Relaxed structures: Fe2NiAs

Films of Fe2NiAs with (100) faces were cut to different thicknesses. Each has the bulk's composition, and bare surfaces. Indices refer to the conventional cell of the ordered crystal (I4/mmm). The in-plane lattice was held at the bulk's, and all atoms relaxed.

The (100) surface of Fe2NiAs (I4/mmm), 3.5 Å film, spin-polarized, relaxed in r2SCAN:
8
Lattice="3.5292 0 0 0 7.8142 0 0 0 14.7483" pbc="T T F"
As 1.765 0 6.107
Fe 0 2.319 6.6
Fe 0 5.495 6.6
Ni 1.765 3.907 7.085
Ni 0 0 7.664
Fe 1.765 1.588 8.148
Fe 1.765 6.226 8.148
As 0 3.907 8.641

The (100) surface of Fe2NiAs (I4/mmm), 3.5 Å film, spin-polarized, relaxed in PBEsol:
8
Lattice="3.4965 0 0 0 7.5734 0 0 0 14.7483" pbc="T T F"
As 1.748 0 6.233
Fe 0 2.118 6.582
Fe 0 5.455 6.582
Ni 1.748 3.787 6.966
Ni 0 0 7.782
Fe 1.748 1.668 8.166
Fe 1.748 5.905 8.166
As 0 3.787 8.516

The (100) surface of Fe2NiAs (I4/mmm), 5.2 Å film, spin-polarized, relaxed in r2SCAN:
12
Lattice="3.5292 0 0 0 7.8142 0 0 0 16.4966" pbc="T T F"
As 1.765 0 6.479
Fe 0 2.016 6.492
Fe 0 5.798 6.492
Ni 1.765 3.907 6.706
Ni 0 0 8.248
Fe 1.765 1.888 8.248
As 0 3.907 8.248
Fe 1.765 5.927 8.248
Ni 1.765 3.907 9.791
As 1.765 0 10.018
Fe 0 2.016 10.004
Fe 0 5.798 10.004

The (100) surface of Fe2NiAs (I4/mmm), 5.2 Å film, spin-polarized, relaxed in PBEsol:
12
Lattice="3.4965 0 0 0 7.5734 0 0 0 16.4966" pbc="T T F"
As 1.748 0 6.471
Fe 0 1.869 6.534
Fe 0 5.704 6.534
Ni 1.748 3.787 6.711
Ni 0 0 8.248
Fe 1.748 1.814 8.248
As 0 3.787 8.248
Fe 1.748 5.759 8.248
Ni 1.748 3.787 9.786
As 1.748 0 10.026
Fe 0 1.869 9.962
Fe 0 5.704 9.962

The (100) surface of Fe2NiAs (I4/mmm), 7.0 Å film, spin-polarized, relaxed in r2SCAN:
16
Lattice="3.5292 0 0 0 7.8142 0 0 0 18.2448" pbc="T T F"
As 1.765 0 6.444
Fe 0 2.035 6.498
Fe 0 5.779 6.498
Ni 1.765 3.907 6.707
Ni 0 0 8.186
Fe 1.765 1.927 8.216
Fe 1.765 5.887 8.216
As 0 3.907 8.33
As 1.765 0 9.915
Fe 0 1.98 10.029
Fe 0 5.834 10.029
Ni 1.765 3.907 10.059
Ni 0 0 11.538
Fe 1.765 1.872 11.747
Fe 1.765 5.943 11.747
As 0 3.907 11.801

The (100) surface of Fe2NiAs (I4/mmm), 7.0 Å film, spin-polarized, relaxed in PBEsol:
16
Lattice="3.4965 0 0 0 7.5734 0 0 0 18.2448" pbc="T T F"
As 1.748 0 6.471
Fe 0 1.732 6.596
Ni 1.748 3.787 6.639
Fe 0 5.842 6.596
As 0 3.787 8.141
Fe 1.748 1.823 8.234
Fe 1.748 5.75 8.234
Ni 0 0 8.459
Ni 1.748 3.787 9.785
Fe 0 1.963 10.011
Fe 0 5.61 10.011
As 1.748 0 10.104
Ni 0 0 11.605
Fe 1.748 2.055 11.649
Fe 1.748 5.518 11.649
As 0 3.787 11.774
